Relaxed structures: BaB2GeO6

The amount of Al in BaB2GeO6 was varied, by putting it in place of one B atom in cells of 70, 40 and 20 atoms. In each cell the atoms and the lattice relaxed.

BaB2GeO6 (R-3), relaxed in r2SCAN+D3(BJ):
{"group": "R-3", "cell": {"a": 4.846, "c": 17.153}, "sites": [["B", "6c", 0, 0, 0.2257], ["Ba", "3a", 0, 0, 0], ["Ge", "3b", 0, 0, 0.5], ["O", "18f", 0.019, 0.5867, 0.8978]]}

BaB2GeO6 (R-3), relaxed in HSE12:
{"group": "R-3", "cell": {"a": 4.832, "c": 17.277}, "sites": [["B", "6c", 0, 0, 0.2252], ["Ba", "3a", 0, 0, 0], ["Ge", "3b", 0, 0, 0.5], ["O", "18f", 0.0192, 0.587, 0.8972]]}

Al substituting for B in BaB2GeO6 (R-3), 7.14% Al, relaxed in PBEsol:
{"group": "R3", "cell": {"a": 12.817, "c": 17.413}, "sites": [["Al", "3a", 0, 0, 0.3318], ["B", "3a", 0, 0, 0.9155], ["B", "9b", 0.0422, 0.2321, 0.0324], ["B", "9b", 0.0468, 0.2373, 0.5847], ["B", "9b", 0.1414, 0.7104, 0.3684], ["B", "9b", 0.1522, 0.7201, 0.9211], ["Ba", "3a", 0, 0, 0.1353], ["Ba", "9b", 0.0448, 0.233, 0.8093], ["Ba", "9b", 0.1462, 0.7062, 0.1408], ["Ge", "3a", 0, 0, 0.645], ["Ge", "9b", 0.0458, 0.2453, 0.3149], ["Ge", "9b", 0.1391, 0.7108, 0.6407], ["O", "9b", 0.0098, 0.3593, 0.7045], ["O", "9b", 0.0128, 0.899, 0.9088], ["O", "9b", 0.0135, 0.535, 0.0409], ["O", "9b", 0.0351, 0.696, 0.9128], ["O", "9b", 0.038, 0.8864, 0.2597], ["O", "9b", 0.0398, 0.5978, 0.3728], ["O", "9b", 0.0603, 0.1373, 0.5814], ["O", "9b", 0.0789, 0.5713, 0.7048], ["O", "9b", 0.1119, 0.3768, 0.2458], ["O", "9b", 0.1288, 0.0112, 0.3797], ["O", "9b", 0.1349, 0.0801, 0.7099], ["O", "9b", 0.1486, 0.3499, 0.5765], ["O", "9b", 0.1642, 0.4104, 0.9119], ["O", "9b", 0.1681, 0.0527, 0.0355]]}

Al substituting for B in BaB2GeO6 (R-3), 7.14% Al, relaxed in r2SCAN+D3(BJ):
{"group": "R3", "cell": {"a": 12.806, "c": 17.384}, "sites": [["Al", "3a", 0, 0, 0.4759], ["B", "3a", 0, 0, 0.0582], ["B", "9b", 0.0419, 0.232, 0.1752], ["B", "9b", 0.0463, 0.2371, 0.7274], ["B", "9b", 0.1414, 0.7103, 0.5114], ["B", "9b", 0.1521, 0.7201, 0.0639], ["Ba", "3a", 0, 0, 0.2784], ["Ba", "9b", 0.0449, 0.2334, 0.9522], ["Ba", "9b", 0.1454, 0.7063, 0.2839], ["Ge", "3a", 0, 0, 0.7878], ["Ge", "9b", 0.0458, 0.2449, 0.4575], ["Ge", "9b", 0.1393, 0.7109, 0.7837], ["O", "9b", 0.0087, 0.3603, 0.8468], ["O", "9b", 0.0107, 0.8981, 0.052], ["O", "9b", 0.0119, 0.5324, 0.1834], ["O", "9b", 0.0358, 0.6979, 0.0561], ["O", "9b", 0.0385, 0.5993, 0.5158], ["O", "9b", 0.0388, 0.8855, 0.4027], ["O", "9b", 0.0577, 0.1363, 0.7245], ["O", "9b", 0.081, 0.5721, 0.8474], ["O", "9b", 0.1095, 0.3753, 0.3884], ["O", "9b", 0.1284, 0.0106, 0.5222], ["O", "9b", 0.1337, 0.0814, 0.8526], ["O", "9b", 0.1494, 0.3485, 0.7199], ["O", "9b", 0.1653, 0.4123, 0.0547], ["O", "9b", 0.1705, 0.054, 0.1784]]}

Al substituting for B in BaB2GeO6 (R-3), 12.5% Al, relaxed in HSE06:
{"group": "R3", "cell": {"a": 9.686, "c": 17.671}, "sites": [["Al", "3a", 0, 0, 0.1878], ["B", "3a", 0, 0, 0.7762], ["B", "9b", 0.0013, 0.4978, 0.2239], ["B", "9b", 0.0055, 0.5125, 0.7779], ["Ba", "3a", 0, 0, 0.994], ["Ba", "9b", 0.0121, 0.507, 0.9971], ["Ge", "3a", 0, 0, 0.4992], ["Ge", "9b", 0.0095, 0.5081, 0.5039], ["O", "9b", 0.0012, 0.7038, 0.1019], ["O", "9b", 0.0201, 0.1955, 0.1148], ["O", "9b", 0.031, 0.1556, 0.772], ["O", "9b", 0.0436, 0.3668, 0.5636], ["O", "9b", 0.0458, 0.8685, 0.5606], ["O", "9b", 0.1426, 0.6846, 0.5629], ["O", "9b", 0.1793, 0.1357, 0.2322], ["O", "9b", 0.1847, 0.0537, 0.4369]]}

Al substituting for B in BaB2GeO6 (R-3), 12.5% Al, relaxed in PBEsol:
{"group": "R3", "cell": {"a": 9.692, "c": 17.577}, "sites": [["Al", "3a", 0, 0, 0.1872], ["B", "3a", 0, 0, 0.7758], ["B", "9b", 0.0018, 0.4993, 0.224], ["B", "9b", 0.0054, 0.5131, 0.7778], ["Ba", "3a", 0, 0, 0.9944], ["Ba", "9b", 0.0137, 0.5076, 0.9971], ["Ge", "3a", 0, 0, 0.4989], ["Ge", "9b", 0.0098, 0.5071, 0.504], ["O", "9b", 0.0005, 0.7014, 0.1016], ["O", "9b", 0.0207, 0.1936, 0.1146], ["O", "9b", 0.0275, 0.1551, 0.7715], ["O", "9b", 0.0412, 0.8639, 0.5606], ["O", "9b", 0.0415, 0.3627, 0.5637], ["O", "9b", 0.1448, 0.6841, 0.5635], ["O", "9b", 0.1796, 0.1351, 0.2336], ["O", "9b", 0.1851, 0.0522, 0.4359]]}

Al substituting for B in BaB2GeO6 (R-3), 12.5% Al, relaxed in r2SCAN:
{"group": "R3", "cell": {"a": 9.699, "c": 17.659}, "sites": [["Al", "3a", 0, 0, 0.1881], ["B", "3a", 0, 0, 0.7759], ["B", "9b", 0.0013, 0.498, 0.2239], ["B", "9b", 0.0053, 0.5122, 0.7779], ["Ba", "3a", 0, 0, 0.9941], ["Ba", "9b", 0.0116, 0.5062, 0.9973], ["Ge", "3a", 0, 0, 0.4993], ["Ge", "9b", 0.0094, 0.5078, 0.5038], ["O", "9b", 0.0012, 0.7038, 0.1019], ["O", "9b", 0.0199, 0.1954, 0.1147], ["O", "9b", 0.0308, 0.1557, 0.7717], ["O", "9b", 0.0436, 0.3665, 0.5634], ["O", "9b", 0.0453, 0.8681, 0.5608], ["O", "9b", 0.1427, 0.6843, 0.5626], ["O", "9b", 0.1793, 0.1354, 0.2325], ["O", "9b", 0.1846, 0.0533, 0.437]]}

Al substituting for B in BaB2GeO6 (R-3), 12.5% Al, relaxed in r2SCAN+D3(BJ):
{"group": "R3", "cell": {"a": 9.679, "c": 17.574}, "sites": [["Al", "3a", 0, 0, 0.1882], ["B", "3a", 0, 0, 0.7755], ["B", "9b", 0.0013, 0.4983, 0.224], ["B", "9b", 0.0053, 0.5122, 0.7778], ["Ba", "3a", 0, 0, 0.9942], ["Ba", "9b", 0.0117, 0.5059, 0.9974], ["Ge", "3a", 0, 0, 0.4994], ["Ge", "9b", 0.0094, 0.5075, 0.5037], ["O", "9b", 0.0011, 0.7037, 0.1016], ["O", "9b", 0.0197, 0.1952, 0.1146], ["O", "9b", 0.0305, 0.1558, 0.7713], ["O", "9b", 0.0434, 0.3662, 0.5636], ["O", "9b", 0.0447, 0.8676, 0.5611], ["O", "9b", 0.143, 0.6841, 0.5626], ["O", "9b", 0.1795, 0.1354, 0.2328], ["O", "9b", 0.1844, 0.053, 0.437]]}

Al substituting for B in BaB2GeO6 (R-3), 12.5% Al, relaxed in HSE12:
{"group": "R3", "cell": {"a": 9.663, "c": 17.637}, "sites": [["Al", "3a", 0, 0, 0.1879], ["B", "3a", 0, 0, 0.7762], ["B", "9b", 0.0013, 0.4977, 0.2238], ["B", "9b", 0.0055, 0.5123, 0.778], ["Ba", "3a", 0, 0, 0.9941], ["Ba", "9b", 0.0119, 0.5068, 0.9972], ["Ge", "3a", 0, 0, 0.4992], ["Ge", "9b", 0.0095, 0.5081, 0.5038], ["O", "9b", 0.0012, 0.704, 0.102], ["O", "9b", 0.0198, 0.1955, 0.1149], ["O", "9b", 0.0313, 0.1558, 0.772], ["O", "9b", 0.0437, 0.3671, 0.5635], ["O", "9b", 0.0461, 0.8688, 0.5606], ["O", "9b", 0.1425, 0.6845, 0.5626], ["O", "9b", 0.1793, 0.1359, 0.2321], ["O", "9b", 0.1846, 0.0538, 0.4371]]}

Al substituting for B in BaB2GeO6 (R-3), 25% Al, relaxed in HSE06:
20
Lattice="2.4472 -4.2386 0 4.8943 0 0 0 2.8257 11.777" pbc="T T T"
Ba 4.894 0 0.023
O 6.407 -2.642 1.824
O 3.979 -1.607 1.824
O 1.85 0.011 1.824
Ge 2.447 -1.413 2.63
Al 4.894 -2.826 2.712
O 3.176 -3.039 3.941
O 5.569 -1.231 3.941
O 3.491 0.031 3.941
B 4.894 0 3.878
Ba 2.447 1.413 6.143
O 3.748 -0.986 7.681
O 1.427 -0.5 7.681
O 4.614 1.486 7.681
B 2.447 -1.413 7.796
Ge 4.894 0 8.849
B 2.447 1.413 9.824
O 5.258 -1.503 9.896
O 3.41 0.436 9.896
O 1.12 1.067 9.896

Al substituting for B in BaB2GeO6 (R-3), 25% Al, relaxed in PBEsol:
20
Lattice="2.4499 -4.2434 0 4.8998 0 0 0 2.8289 11.7085" pbc="T T T"
Ba 4.9 0 0.02
O 6.415 -2.658 1.798
O 3.994 -1.602 1.798
O 1.841 0.017 1.798
Ge 2.45 -1.414 2.609
Al 4.9 -2.829 2.71
O 3.194 -3.045 3.931
O 5.565 -1.243 3.931
O 3.49 0.045 3.931
B 4.9 0 3.861
Ba 2.45 1.414 6.11
O 3.764 -1.008 7.626
O 1.441 -0.479 7.626
O 4.595 1.487 7.626
B 2.45 -1.414 7.749
Ge 4.9 0 8.799
O 5.299 -1.509 9.846
O 3.394 0.408 9.846
O 1.107 1.1 9.846
B 2.45 1.414 9.77

Al substituting for B in BaB2GeO6 (R-3), 25% Al, relaxed in r2SCAN:
20
Lattice="2.4525 -4.2479 0 4.905 0 0 0 2.8319 11.7491" pbc="T T T"
Ba 4.905 0 0.01
O 6.417 -2.647 1.813
O 3.989 -1.616 1.813
O 1.857 0.014 1.813
Ge 2.452 -1.416 2.612
Al 4.905 -2.832 2.712
O 3.191 -3.05 3.936
O 5.573 -1.238 3.936
O 3.499 0.041 3.936
B 4.905 0 3.877
Ba 2.453 1.416 6.137
O 3.752 -0.978 7.661
O 1.423 -0.509 7.661
O 4.634 1.487 7.661
B 2.453 -1.416 7.778
Ge 4.905 0 8.828
B 2.453 1.416 9.804
O 5.266 -1.506 9.876
O 3.421 0.44 9.876
O 1.124 1.065 9.876

Al substituting for B in BaB2GeO6 (R-3), 25% Al, relaxed in r2SCAN+D3(BJ):
20
Lattice="2.4484 -4.2408 0 4.8969 0 0 0 2.8272 11.6702" pbc="T T T"
Ba 4.897 0 0.004
O 6.408 -2.643 1.797
O 3.982 -1.611 1.797
O 1.852 0.013 1.797
Ge 2.448 -1.414 2.602
Al 4.897 -2.827 2.692
O 3.183 -3.042 3.917
O 5.568 -1.236 3.917
O 3.491 0.037 3.917
B 4.897 0 3.857
Ba 2.448 1.414 6.101
O 3.743 -0.967 7.6
O 1.415 -0.515 7.6
O 4.636 1.483 7.6
B 2.448 -1.414 7.717
Ge 4.897 0 8.767
B 2.448 1.414 9.743
O 5.254 -1.502 9.814
O 3.418 0.441 9.814
O 1.122 1.06 9.814

Al substituting for B in BaB2GeO6 (R-3), 25% Al, relaxed in HSE12:
20
Lattice="2.4412 -4.2282 0 4.8823 0 0 0 2.8188 11.7515" pbc="T T T"
Ba 4.882 0 0.021
O 6.394 -2.636 1.824
O 3.968 -1.601 1.824
O 1.844 0.009 1.824
Ge 2.441 -1.409 2.63
Al 4.882 -2.819 2.702
O 3.164 -3.027 3.932
O 5.561 -1.226 3.932
O 3.481 0.025 3.932
B 4.882 0 3.868
Ba 2.441 1.409 6.129
O 3.738 -0.979 7.665
O 1.421 -0.502 7.665
O 4.606 1.481 7.665
B 2.441 -1.409 7.779
Ge 4.882 0 8.829
B 2.441 1.409 9.802
O 5.242 -1.499 9.873
O 3.405 0.438 9.873
O 1.118 1.061 9.873
